Orthorhombic AuAg4Sn from first principles

The starting structure is a calculated one from the Alexandria database (agm005745406).

The geometry is from r2SCAN (our DFT code, 500 eV cutoff) under symmetry constraints. Values from PBEsol (our DFT code) and the machine-learned potential MACE-MPA-0 follow a separate relaxation.

Computing times, on virtual CPUs of a shared AMD EPYC server
Method | k-points | One run
r2SCAN (our DFT code) | 12×8×12 | 1.9 min on 2 CPUs
r2SCAN (VASP) | 12×8×12 | not given
PBEsol (our DFT code) | 12×8×12 | 1.8 min on 1 CPU
HSE06 (our DFT code) | 11×8×11 | 60 s on 16 CPUs
MACE-MPA-0 | n/a | under 1 s on 1 CPU
One run is the wall time to compute the 6-atom cell from scratch, at fixed geometry with those k-points, plus any analysis of its bands, orbitals and charges, which differs between methods.

The density of states is a broadened average over interpolated bands, and can be 20% or more from the value at the Fermi level itself.

data_AuAg4Sn
_symmetry_space_group_name_H-M 'Amm2'
_symmetry_Int_Tables_number 38
_cell_length_a 4.741
_cell_length_b 3.115
_cell_length_c 15.025
_cell_angle_alpha 90
_cell_angle_beta 90
_cell_angle_gamma 90
loop_
_atom_site_label
_atom_site_fract_x
_atom_site_fract_y
_atom_site_fract_z
Ag1 0 0 0.0007
Ag2 0 0 0.6733
Ag3 0.5 0 0.8829
Ag4 0.5 0 0.2233
Sn1 0.5 0 0.5536
Au1 0 0 0.335

Property | Method and value
Formation energy (eV/atom) | r2SCAN gives 0.017, PBEsol gives −0.019, MACE-MPA-0 gives −0.012
Volume per atom (Å³) | r2SCAN gives 18.49, PBEsol gives 17.81, MACE-MPA-0 gives 19.17
Bulk modulus (GPa) | PBEsol gives 110, MACE-MPA-0 gives 69
Density of states at E_F (states/eV per atom) | r2SCAN gives 0.24, PBEsol gives 0.26
Highest phonon at Γ (cm⁻¹) | PBEsol gives 164, MACE-MPA-0 gives 133

It has no band gap in r2SCAN. It has none in HSE06 either.

At 0 K, PBEsol finds no imaginary vibration at the zone centre.